Relaxed structures: NbAs2

In NbAs2, every Nb atom was replaced by Ta or W. Each began in the structure of NbAs2, and the atoms and the lattice relaxed within its symmetry.

WAs2 (C2/m), relaxed in PBEsol (VASP):
{"group": "C2/m", "cell": {"a": 9.073, "b": 3.303, "c": 7.673, "beta": 119.17}, "sites": [["As", "4i", 0.0975, 0.5, 0.891], ["As", "4i", 0.1456, 0, 0.5324], ["W", "4i", 0.152, 0, 0.2004]]}

WAs2 (C2/m), held on the lattice of NbAs2, relaxed in PBEsol (VASP):
{"group": "C2/m", "cell": {"a": 9.34, "b": 3.362, "c": 7.772, "beta": 119.4}, "sites": [["As", "4i", 0.0967, 0.5, 0.8936], ["As", "4i", 0.1476, 0, 0.5343], ["W", "4i", 0.1501, 0, 0.1997]]}

WAs2 (C2/m), held on the lattice of NbAs2, relaxed in LDA (GPAW):
{"group": "C2/m", "cell": {"a": 9.274, "b": 3.341, "c": 7.714, "beta": 119.38}, "sites": [["As", "4i", 0.0966, 0.5, 0.8938], ["As", "4i", 0.1475, 0, 0.5344], ["W", "4i", 0.1503, 0, 0.1996]]}
